Relaxed structures from a DFT study of Ba on Ga's site in GaN (P63mc)

They can include metastable forms, forms that only their symmetry keeps from distorting, and reference structures, such as a clean host or a free molecule. Many lattices were held, and may come from another functional.

A supercell with the defect (1 Ba, 35 Ga and 36 N atoms, charge -1), relaxed in r2SCAN:
72
Lattice="9.567 0 0 4.7835 8.2853 0 0 0 10.3854" pbc="T T T"
Ga 4.783 4.602 0.005
Ba 9.567 1.841 0.152
N 3.171 1.834 1.962
N 6.395 1.834 1.962
N 4.783 4.602 1.959
N 7.987 4.591 1.962
N 11.147 4.591 1.962
N 6.374 7.382 1.962
N 9.567 7.364 1.951
N 12.759 7.383 1.962
Ga 4.783 0.92 2.588
N 9.567 1.84 2.621
Ga 3.183 3.679 2.591
Ga 6.383 3.679 2.591
Ga 4.783 6.45 2.591
Ga 7.973 6.444 2.588
Ga 11.16 6.444 2.588
Ga 1.636 0.896 2.745
Ga 7.931 0.896 2.745
Ga 9.567 3.73 2.745
N 4.783 0.916 4.539
N 3.193 3.684 4.543
N 6.374 3.684 4.544
N 4.783 6.439 4.543
N 7.976 6.446 4.539
N 11.157 6.446 4.539
N 1.659 0.882 4.678
N 7.908 0.883 4.678
N 9.567 3.756 4.678
Ga 9.567 1.84 5.123
Ga 3.224 1.853 5.219
Ga 6.343 1.852 5.219
Ga 4.783 4.602 5.199
Ga 7.944 4.627 5.219
Ga 11.189 4.627 5.219
Ga 6.385 7.328 5.219
Ga 12.749 7.328 5.219
Ga 9.567 7.364 5.199
N 3.225 1.866 7.14
N 6.342 1.866 7.141
N 7.933 4.622 7.14
N 11.2 4.622 7.141
N 6.374 7.322 7.141
N 12.759 7.321 7.14
N 9.567 1.842 7.154
N 4.783 4.603 7.158
N 9.567 7.365 7.158
Ga 1.632 0.899 7.723
Ga 7.935 0.899 7.723
Ga 9.567 3.726 7.723
Ga 4.783 0.923 7.819
Ga 3.192 3.684 7.804
Ga 6.375 3.684 7.804
Ga 4.783 6.441 7.804
Ga 7.971 6.443 7.82
Ga 11.163 6.443 7.82
N 1.908 0.739 9.573
N 7.659 0.739 9.573
N 9.567 4.044 9.573
N 4.783 0.92 9.763
N 3.185 3.679 9.765
N 6.382 3.68 9.765
N 4.783 6.448 9.765
N 7.973 6.444 9.763
N 11.161 6.444 9.763
Ga 3.221 1.815 10.371
Ga 6.346 1.815 10.371
Ga 7.978 4.643 10.371
Ga 11.155 4.643 10.371
Ga 6.416 7.349 10.371
Ga 12.717 7.349 10.371
Ga 9.567 7.364 10.371

A supercell with the defect (1 Ba, 95 Ga and 96 N atoms, charge -1), relaxed in r2SCAN:
192
Lattice="12.756 0 0 6.378 11.047 0 0 0 15.5782" pbc="T T T"
Ga 6.378 1.852 0.012
Ga 4.781 4.602 -0.001
Ga 7.977 4.601 -0.001
Ga 6.379 7.37 -0.001
Ga 9.559 7.36 0.012
Ga 15.954 7.36 0.012
Ba 12.752 1.838 0.097
N 3.18 1.835 1.956
N 6.377 1.846 1.97
N 9.574 1.835 1.956
N 4.779 4.6 1.96
N 7.976 4.6 1.96
N 11.17 4.598 1.957
N 14.341 4.598 1.956
N 6.377 7.369 1.96
N 9.562 7.362 1.969
N 12.755 7.361 1.956
N 15.949 7.362 1.97
N 7.973 10.136 1.957
N 11.158 10.127 1.955
N 14.352 10.127 1.956
N 17.538 10.136 1.956
Ga 4.783 0.921 2.599
Ga 7.972 0.921 2.599
N 12.755 1.841 2.577
Ga 3.179 3.676 2.597
Ga 6.377 3.685 2.599
Ga 9.576 3.676 2.597
Ga 4.785 6.443 2.599
Ga 7.97 6.443 2.599
Ga 11.16 6.443 2.599
Ga 14.351 6.443 2.599
Ga 6.377 9.217 2.597
Ga 9.566 9.205 2.599
Ga 12.755 9.205 2.589
Ga 15.945 9.205 2.599
Ga 1.637 0.896 2.721
Ga 11.118 0.896 2.721
Ga 12.756 3.731 2.721
N 12.756 9.206 4.548
N 4.792 0.922 4.557
N 7.965 0.922 4.557
N 3.188 3.682 4.562
N 6.379 3.685 4.555
N 9.57 3.682 4.562
N 4.786 6.444 4.554
N 7.972 6.444 4.554
N 11.158 6.451 4.557
N 14.355 6.452 4.557
N 6.379 9.21 4.562
N 9.571 9.2 4.557
N 15.942 9.2 4.557
N 1.661 0.884 4.661
N 11.097 0.884 4.66
N 12.757 3.759 4.661
Ga 12.757 1.842 5.092
Ga 3.216 1.846 5.234
Ga 6.379 1.843 5.192
Ga 9.541 1.845 5.234
Ga 4.785 4.604 5.192
Ga 7.972 4.604 5.192
Ga 11.146 4.624 5.234
Ga 14.368 4.625 5.234
Ga 6.379 7.365 5.192
Ga 9.567 7.365 5.193
Ga 12.757 7.367 5.191
Ga 15.946 7.365 5.193
Ga 7.983 10.103 5.234
Ga 11.164 10.126 5.191
Ga 14.349 10.126 5.191
Ga 17.53 10.103 5.234
N 6.377 1.843 7.148
N 12.755 1.84 7.116
N 4.788 4.606 7.146
N 7.967 4.606 7.146
N 6.378 7.358 7.146
N 9.565 7.363 7.148
N 12.755 7.367 7.146
N 15.946 7.363 7.148
N 11.163 10.125 7.146
N 14.347 10.124 7.146
N 3.201 1.846 7.179
N 9.554 1.846 7.179
N 11.15 4.61 7.179
N 14.361 4.61 7.179
N 7.973 10.112 7.179
N 17.537 10.112 7.179
Ga 1.581 0.927 7.777
Ga 4.79 0.916 7.795
Ga 7.965 0.916 7.795
Ga 11.173 0.927 7.778
Ga 3.2 3.688 7.797
Ga 6.378 3.683 7.791
Ga 9.555 3.688 7.797
Ga 12.755 3.667 7.777
Ga 4.784 6.443 7.791
Ga 7.971 6.443 7.791
Ga 11.161 6.452 7.795
Ga 14.35 6.452 7.795
Ga 6.377 9.192 7.797
Ga 9.574 9.201 7.795
Ga 12.755 9.205 7.792
Ga 15.937 9.201 7.795
N 1.593 0.923 9.742
N 4.793 0.914 9.741
N 7.964 0.914 9.741
N 11.165 0.922 9.742
N 3.202 3.69 9.737
N 6.379 3.684 9.745
N 9.556 3.69 9.737
N 12.757 3.679 9.742
N 4.785 6.444 9.745
N 7.973 6.444 9.745
N 11.164 6.455 9.742
N 14.35 6.455 9.741
N 6.379 9.193 9.737
N 9.578 9.202 9.741
N 12.757 9.206 9.747
N 15.935 9.201 9.741
Ga 3.199 1.847 10.36
Ga 6.379 1.842 10.39
Ga 9.558 1.846 10.36
Ga 12.757 1.841 10.408
Ga 4.787 4.605 10.394
Ga 7.971 4.605 10.394
Ga 11.154 4.609 10.361
Ga 14.36 4.609 10.361
Ga 6.379 7.362 10.394
Ga 9.568 7.365 10.39
Ga 12.757 7.366 10.393
Ga 15.946 7.365 10.39
Ga 7.974 10.117 10.361
Ga 11.164 10.126 10.393
Ga 14.35 10.126 10.393
Ga 17.539 10.116 10.36
N 6.377 1.844 12.337
N 3.219 1.858 12.295
N 9.535 1.857 12.295
N 4.788 4.605 12.347
N 7.967 4.605 12.347
N 11.131 4.62 12.296
N 14.38 4.62 12.295
N 6.378 7.359 12.347
N 9.563 7.362 12.338
N 12.755 7.363 12.346
N 15.947 7.362 12.337
N 7.973 10.091 12.296
N 11.16 10.126 12.346
N 14.35 10.126 12.346
N 17.538 10.09 12.295
N 12.755 1.84 12.385
Ga 1.653 0.886 12.926
Ga 11.1 0.885 12.925
Ga 12.756 3.75 12.927
Ga 4.785 0.924 12.985
Ga 7.969 0.923 12.985
Ga 3.185 3.68 12.971
Ga 6.377 3.68 12.986
Ga 9.569 3.68 12.971
Ga 4.782 6.444 12.986
Ga 7.973 6.444 12.986
Ga 11.157 6.443 12.986
Ga 14.354 6.443 12.986
Ga 6.377 9.209 12.971
Ga 9.564 9.202 12.986
Ga 12.755 9.205 12.989
Ga 15.946 9.201 12.986
N 1.956 0.715 14.771
N 10.801 0.713 14.771
N 12.758 4.099 14.771
N 4.85 0.918 14.936
N 7.906 0.917 14.936
N 3.184 3.679 14.938
N 6.379 3.69 14.944
N 9.575 3.678 14.938
N 4.79 6.442 14.944
N 7.968 6.442 14.944
N 11.132 6.503 14.937
N 14.381 6.503 14.937
N 15.909 9.15 14.937
N 6.378 9.216 14.938
N 9.603 9.151 14.937
N 12.756 9.206 14.94
Ga 3.26 1.813 15.557
Ga 9.496 1.812 15.557
Ga 11.153 4.678 15.558
Ga 14.361 4.678 15.557
Ga 12.756 7.367 15.567
Ga 8.034 10.081 15.557
Ga 11.164 10.126 15.567
Ga 14.348 10.125 15.567
Ga 17.478 10.08 15.557

A supercell with the defect (1 Ba, 35 Ga and 36 N atoms, charge -1), relaxed in HSE06 with r2SCAN's correction to the forces for the k-mesh:
72
Lattice="9.5511 0 0 4.7755 8.2715 0 0 0 10.3603" pbc="T T T"
Ga 4.778 4.597 -0.001
Ba 9.553 1.84 0.127
N 9.548 7.35 1.943
N 3.164 1.829 1.956
N 6.381 1.829 1.955
N 4.773 4.593 1.95
N 7.971 4.581 1.955
N 11.126 4.581 1.955
N 6.362 7.367 1.955
N 12.735 7.367 1.955
Ga 4.773 0.916 2.577
N 9.549 1.835 2.579
Ga 3.176 3.671 2.58
Ga 6.37 3.671 2.58
Ga 4.773 6.437 2.58
Ga 7.958 6.432 2.577
Ga 11.139 6.432 2.577
Ga 1.627 0.895 2.729
Ga 7.92 0.895 2.729
Ga 9.549 3.716 2.728
N 4.778 0.917 4.525
N 3.191 3.681 4.529
N 6.366 3.681 4.529
N 4.778 6.431 4.529
N 7.966 6.438 4.525
N 11.142 6.438 4.525
N 1.654 0.887 4.658
N 7.903 0.887 4.659
N 9.554 3.747 4.658
Ga 9.553 1.84 5.119
Ga 3.219 1.852 5.199
Ga 6.337 1.852 5.199
Ga 4.778 4.597 5.182
Ga 7.935 4.62 5.199
Ga 11.171 4.62 5.199
Ga 6.376 7.32 5.199
Ga 12.73 7.32 5.199
Ga 9.553 7.355 5.182
N 9.548 1.836 7.141
N 3.217 1.86 7.117
N 6.329 1.86 7.117
N 4.773 4.593 7.137
N 7.918 4.612 7.117
N 11.179 4.612 7.117
N 6.361 7.307 7.117
N 12.735 7.307 7.117
N 9.548 7.35 7.137
Ga 1.63 0.894 7.701
Ga 7.916 0.894 7.701
Ga 9.548 3.721 7.702
Ga 4.773 0.919 7.795
Ga 3.183 3.676 7.779
Ga 6.363 3.676 7.78
Ga 4.773 6.429 7.779
Ga 7.955 6.43 7.795
Ga 11.142 6.431 7.795
N 1.908 0.74 9.549
N 7.647 0.739 9.548
N 9.554 4.04 9.549
N 4.778 0.922 9.735
N 3.182 3.676 9.737
N 6.375 3.676 9.738
N 4.778 6.441 9.738
N 7.962 6.436 9.735
N 11.146 6.435 9.735
Ga 3.219 1.814 10.342
Ga 6.337 1.814 10.342
Ga 7.968 4.64 10.341
Ga 11.139 4.639 10.341
Ga 6.409 7.339 10.341
Ga 12.698 7.339 10.341
Ga 9.553 7.355 10.34

A supercell with the defect (1 Ba, 35 Ga and 36 N atoms, charge -1), relaxed in PBEsol with r2SCAN's correction to the forces for the k-mesh:
72
Lattice="9.5416 0 0 4.7708 8.2633 0 0 0 10.3637" pbc="T T T"
Ga 4.774 4.593 0.002
Ba 9.542 1.837 0.144
N 9.539 7.342 1.942
N 3.161 1.827 1.953
N 6.375 1.827 1.953
N 4.768 4.588 1.95
N 7.962 4.576 1.953
N 11.116 4.576 1.953
N 6.355 7.359 1.953
N 12.722 7.359 1.953
Ga 4.768 0.915 2.578
N 9.539 1.833 2.603
Ga 3.173 3.667 2.582
Ga 6.363 3.667 2.582
Ga 4.768 6.43 2.582
Ga 7.949 6.425 2.579
Ga 11.128 6.425 2.578
Ga 1.63 0.891 2.729
Ga 7.907 0.891 2.73
Ga 9.539 3.719 2.729
N 4.774 0.916 4.524
N 3.188 3.678 4.529
N 6.36 3.677 4.529
N 4.774 6.425 4.529
N 7.959 6.432 4.524
N 11.131 6.432 4.524
N 1.658 0.883 4.659
N 7.89 0.884 4.659
N 9.545 3.749 4.659
Ga 9.544 1.839 5.103
Ga 3.218 1.851 5.203
Ga 6.329 1.851 5.203
Ga 4.774 4.593 5.185
Ga 7.926 4.618 5.203
Ga 11.162 4.618 5.203
Ga 6.371 7.312 5.203
Ga 9.544 7.348 5.185
Ga 12.718 7.311 5.203
N 9.538 1.833 7.129
N 3.213 1.858 7.12
N 6.322 1.858 7.12
N 4.768 4.588 7.139
N 7.91 4.607 7.121
N 11.168 4.607 7.121
N 6.355 7.3 7.121
N 9.539 7.343 7.139
N 12.722 7.299 7.12
Ga 1.623 0.896 7.7
Ga 7.912 0.895 7.699
Ga 9.539 3.712 7.701
Ga 4.768 0.918 7.8
Ga 3.18 3.672 7.784
Ga 6.356 3.672 7.784
Ga 4.768 6.422 7.784
Ga 7.947 6.424 7.8
Ga 11.13 6.424 7.801
N 1.902 0.744 9.548
N 7.644 0.741 9.547
N 9.545 4.031 9.548
N 4.773 0.921 9.739
N 3.181 3.673 9.74
N 6.368 3.673 9.74
N 4.774 6.434 9.74
N 7.954 6.429 9.739
N 11.135 6.429 9.739
Ga 3.212 1.815 10.346
Ga 6.334 1.815 10.346
Ga 7.96 4.631 10.346
Ga 11.129 4.63 10.346
Ga 6.4 7.334 10.346
Ga 9.544 7.348 10.346
Ga 12.689 7.334 10.346
